Mn2AgAl3 (P4/mmm)

The starting structure is a calculated one from the Alexandria database (agm005780726).

The geometry is from r2SCAN (our DFT code, 500 eV cutoff) under symmetry constraints. Single-point runs followed with the hybrid HSE06 (our DFT code). Values from PBEsol (our DFT code) and the machine-learned potential PET-OMat-S follow a separate relaxation.

Computing times, on virtual CPUs of a shared AMD EPYC server
Method | k-points | One run
r2SCAN (our DFT code) | 13×13×4 | 75 s on 1 CPU
r2SCAN (VASP) | 13×13×4 | not given
PBEsol (our DFT code) | 13×13×4 | 34 s on 1 CPU
MS-B86bl (VASP) | 13×13×4 | not given
r2SCAN (our DFT code, second run) | 13×13×4 | 38 s on 1 CPU
HSE06 (our DFT code) | 12×12×4 | 39 s on 8 CPUs
PET-OMat-S | n/a | under 1 s on 1 CPU
PBEsol+DMFT (w2dynamics) | 12×12×4 | not given
One run is the wall time to compute the 6-atom cell from scratch, at fixed geometry with those k-points, plus any analysis of its bands, orbitals and charges, which differs between methods. DMFT's k-points and times are for primitive cells, which can have fewer atoms, and one run covers its bands and all the iterations of its loop.

r2SCAN tends to overstate a metal's moments. The formation energy's elemental references include antiferromagnetic fcc Mn. HSE06 tends to make a metal's bands too wide and its moments too large, so a GGA is often nearer to measurement. The density of states is a broadened average over interpolated bands, and can be 20% or more from the value at the Fermi level itself. The spins were started parallel, and another order may lie lower.

The crystal is tetragonal (P4/mmm). Its primitive cell in fractional coordinates:
a, b, c = 2.765, 2.765, 11.254 Å; α, β, γ = 90°, 90°, 90°
Al 0.5 0.5 0.5
Al 0.5 0.5 0.1868
Al 0.5 0.5 0.8132
Mn 0 0 0.3416
Mn 0 0 0.6584
Ag 0 0 0

Property | r2SCAN | HSE06 | PBEsol | PET-OMat-S
Formation energy (eV/atom) | −0.229 | n/a | −0.199 | −0.228
Spin moment per atom (μB) | 0.88 | 1.09 | 0.69 | n/a
Volume per atom (Å³) | 14.34 | n/a | 13.74 | 14.30
Bulk modulus (GPa) | n/a | n/a | 129 | 119
Density of states at E_F (states/eV per atom) | 0.41 | 0.27 | 0.49 | n/a
Shear modulus (GPa) | n/a | n/a | 60 | 63
Debye temperature from elasticity (K) | n/a | n/a | 438 | 450
Highest phonon at Γ (cm⁻¹) | n/a | n/a | 347 | 321

It has no band gap in r2SCAN, and the states at the Fermi level are mainly Mn d. It has none in HSE06 either. Dynamical mean-field theory (PBEsol+DMFT in w2dynamics; U = 6 eV and J = 0.76 eV on Mn d) describes the paramagnet at 600 K. Such results depend on U and J. The paramagnet is a bad metal, in which d electrons of Mn scatter too strongly to form quasiparticles, so it has no mass enhancement. It has unscreened d moments of up to 2.5 μB.

At 0 K, PBEsol finds no imaginary vibration at the zone centre.